Relaxed structures: K4PbO4

In K4PbO4, a fraction x of the Pb atoms was replaced by Ti. Every composition used one cell of 18 atoms with 2 of these sites, and the atoms and the lattice relaxed.

K4PbO4 (P-1), relaxed in PBEsol (VASP):
{"group": "P-1", "cell": {"a": 6.551, "b": 6.571, "c": 9.897, "alpha": 80.11, "beta": 71.37, "gamma": 67.77}, "sites": [["K", "2i", 0.0461, 0.267, 0.8931], ["K", "2i", 0.2425, 0.2563, 0.4823], ["K", "2i", 0.4014, 0.7628, 0.3215], ["K", "2i", 0.4836, 0.2308, 0.0636], ["O", "2i", 0.1526, 0.6418, 0.572], ["O", "2i", 0.1683, 0.0235, 0.1358], ["O", "2i", 0.3007, 0.5228, 0.8797], ["O", "2i", 0.3617, 0.9762, 0.6953], ["Pb", "2i", 0.1548, 0.7811, 0.7438]]}

K4PbO4 (P-1), relaxed in r2SCAN+rVV10 (VASP):
{"group": "P-1", "cell": {"a": 6.566, "b": 6.568, "c": 9.824, "alpha": 71.59, "beta": 79.2, "gamma": 67.57}, "sites": [["K", "2i", 0.2248, 0.487, 0.0631], ["K", "2i", 0.2521, 0.5827, 0.6744], ["K", "2i", 0.2549, 0.2408, 0.4742], ["K", "2i", 0.2757, 0.0416, 0.8857], ["O", "2i", 0.0172, 0.1732, 0.1389], ["O", "2i", 0.0196, 0.6408, 0.307], ["O", "2i", 0.374, 0.8393, 0.4236], ["O", "2i", 0.4758, 0.7023, 0.114], ["Pb", "2i", 0.216, 0.8485, 0.2543]]}

K4PbO4 (P-1), relaxed in AM05 (SIESTA):
{"group": "P-1", "cell": {"a": 6.588, "b": 6.593, "c": 9.943, "alpha": 80.55, "beta": 71.45, "gamma": 67.97}, "sites": [["K", "2i", 0.0476, 0.263, 0.8958], ["K", "2i", 0.2427, 0.2534, 0.4849], ["K", "2i", 0.3991, 0.763, 0.3192], ["K", "2i", 0.4813, 0.2325, 0.0668], ["O", "2i", 0.1509, 0.645, 0.5676], ["O", "2i", 0.1696, 0.0216, 0.1346], ["O", "2i", 0.3002, 0.5211, 0.8802], ["O", "2i", 0.3647, 0.9763, 0.6964], ["Pb", "2i", 0.155, 0.7804, 0.743]]}

K8TiPbO8 (P1), relaxed in r2SCAN+rVV10 (VASP):
18
Lattice="6.4974 0.0131 -0.0443 2.4935 5.941 -0.0101 3.0028 0.6437 9.1208" pbc="T T T"
K 3.916 1.369 0.603
O 6.153 2.775 1.102
K 8.419 4.364 1.089
O 1.507 0.392 1.429
Ti 6.805 1.506 2.262
O 5.362 0.473 2.765
K 5.601 4.649 2.964
O 7.558 2.456 3.64
K 3.548 1.773 4.192
K 8.395 4.765 4.722
O 4.348 4.007 5.209
K 6.397 1.947 6.006
O 6.836 6.264 6.257
Pb 5.156 5.12 6.781
O 10.351 6.386 7.805
K 3.604 2.221 8.085
O 5.926 3.68 8.098
K 8.063 5.234 8.587

K8TiPbO8 (P1), relaxed in AM05 (SIESTA):
18
Lattice="6.501 0.0057 -0.0319 2.4878 5.9819 -0.0341 3.0219 0.6006 9.2249" pbc="T T T"
K 3.917 1.409 0.633
K 8.392 4.446 1.029
O 6.176 2.782 1.141
O 1.487 0.387 1.445
Ti 6.809 1.503 2.304
O 5.348 0.482 2.78
K 5.539 4.651 2.953
O 7.568 2.406 3.704
K 3.557 1.748 4.309
K 8.392 4.787 4.692
O 4.335 4.052 5.229
K 6.449 1.92 6.103
O 6.876 6.256 6.333
Pb 5.168 5.112 6.836
O 10.385 6.389 7.9
O 5.936 3.655 8.167
K 3.66 2.136 8.252
K 8.104 5.173 8.618

K4TiO4 (P-1), relaxed in PBEsol (VASP):
{"group": "P-1", "cell": {"a": 6.35, "b": 6.398, "c": 9.472, "alpha": 72.27, "beta": 80.0, "gamma": 66.92}, "sites": [["K", "2i", 0.2241, 0.4879, 0.0621], ["K", "2i", 0.251, 0.2314, 0.4704], ["K", "2i", 0.253, 0.5823, 0.6614], ["K", "2i", 0.2768, 0.0388, 0.8808], ["O", "2i", 0.0475, 0.6638, 0.309], ["O", "2i", 0.0519, 0.144, 0.1555], ["O", "2i", 0.3752, 0.8323, 0.4062], ["O", "2i", 0.4543, 0.7115, 0.1231], ["Ti", "2i", 0.2281, 0.8437, 0.2527]]}

K4TiO4 (P-1), relaxed in r2SCAN+rVV10 (VASP):
{"group": "P-1", "cell": {"a": 6.335, "b": 6.415, "c": 9.421, "alpha": 72.38, "beta": 79.77, "gamma": 66.81}, "sites": [["K", "2i", 0.2188, 0.4932, 0.0594], ["K", "2i", 0.2496, 0.5793, 0.6601], ["K", "2i", 0.2539, 0.2332, 0.4644], ["K", "2i", 0.2848, 0.0331, 0.876], ["O", "2i", 0.0441, 0.6666, 0.3106], ["O", "2i", 0.0535, 0.1448, 0.1561], ["O", "2i", 0.3785, 0.8303, 0.4064], ["O", "2i", 0.4555, 0.709, 0.1225], ["Ti", "2i", 0.2281, 0.8433, 0.253]]}

K4TiO4 (P-1), relaxed in AM05 (SIESTA):
{"group": "P-1", "cell": {"a": 6.373, "b": 6.417, "c": 9.507, "alpha": 72.33, "beta": 80.11, "gamma": 66.99}, "sites": [["K", "2i", 0.2261, 0.4856, 0.0639], ["K", "2i", 0.2484, 0.23, 0.472], ["K", "2i", 0.2565, 0.5817, 0.6613], ["K", "2i", 0.2734, 0.0408, 0.8825], ["O", "2i", 0.0501, 0.6626, 0.3085], ["O", "2i", 0.0514, 0.1427, 0.1561], ["O", "2i", 0.3761, 0.8325, 0.4055], ["O", "2i", 0.4537, 0.7128, 0.123], ["Ti", "2i", 0.2289, 0.8437, 0.2526]]}
